Relaxed structures: RuO2

One point defect at a time was put into strained RuO2: Ru vacancy; N interstitial. The perfect cell has 24 atoms. Its lattice was held, and the atoms relaxed.

RuO2 (P42/mnm), under +1% of biaxial strain in the (001) plane, relaxed in PBEsol (VASP):
{"group": "P4_2/mnm", "cell": {"a": 4.511, "c": 3.071}, "sites": [["O", "4g", 0.195, 0.195, 0.5], ["Ru", "2a", 0, 0, 0]]}

A neutral Ru vacancy in RuO2 (P42/mnm), under +1% of biaxial strain in the (001) plane, 24-atom cell, relaxed in PBEsol (VASP):
{"group": "Immm", "cell": {"a": 6.379, "b": 6.379, "c": 12.283}, "sites": [["O", "4e", 0.1941, 0, 0], ["O", "4f", 0.1749, 0, 0.5], ["O", "8l", 0, 0.285, 0.1408], ["O", "8l", 0, 0.3099, 0.3736], ["O", "8m", 0.1987, 0, 0.2555], ["Ru", "2b", 0, 0.5, 0.5], ["Ru", "4i", 0, 0, 0.128], ["Ru", "4i", 0, 0, 0.3775], ["Ru", "4j", 0, 0.5, 0.2442]]}

A neutral N interstitial in RuO2 (P42/mnm), under +1% of biaxial strain in the (001) plane, 24-atom cell, relaxed in PBEsol (VASP):
25
Lattice="4.5107 -4.5107 0 4.5107 4.5107 0 -4.5107 0 6.1417" pbc="T T T"
Ru 4.469 -0.041 0.027
O 6.367 0.595 0.399
O 0.879 -0.832 1.524
O 3.61 0.907 1.533
Ru 2.259 2.274 1.515
O 3.779 -3.512 1.591
Ru 2.243 -2.254 1.565
O 5.236 -1.046 1.613
O 3.179 3.225 2.966
O 1.347 -3.151 3.064
O 3.046 -1.311 3.077
Ru 0.055 0.033 3.076
Ru 4.441 0.032 3.069
O 1.406 1.399 3.063
Ru 2.223 2.401 4.516
Ru 2.245 -2.277 4.598
O 0.866 -0.911 4.601
O -0.905 0.86 4.575
O 3.608 0.974 4.595
O 0.824 3.72 4.585
N 1.24 1.569 5.92
Ru -0.018 -4.455 6.14
O 1.387 -3.123 6.132
O -1.437 -1.315 6.112
O -1.353 3.102 6.125
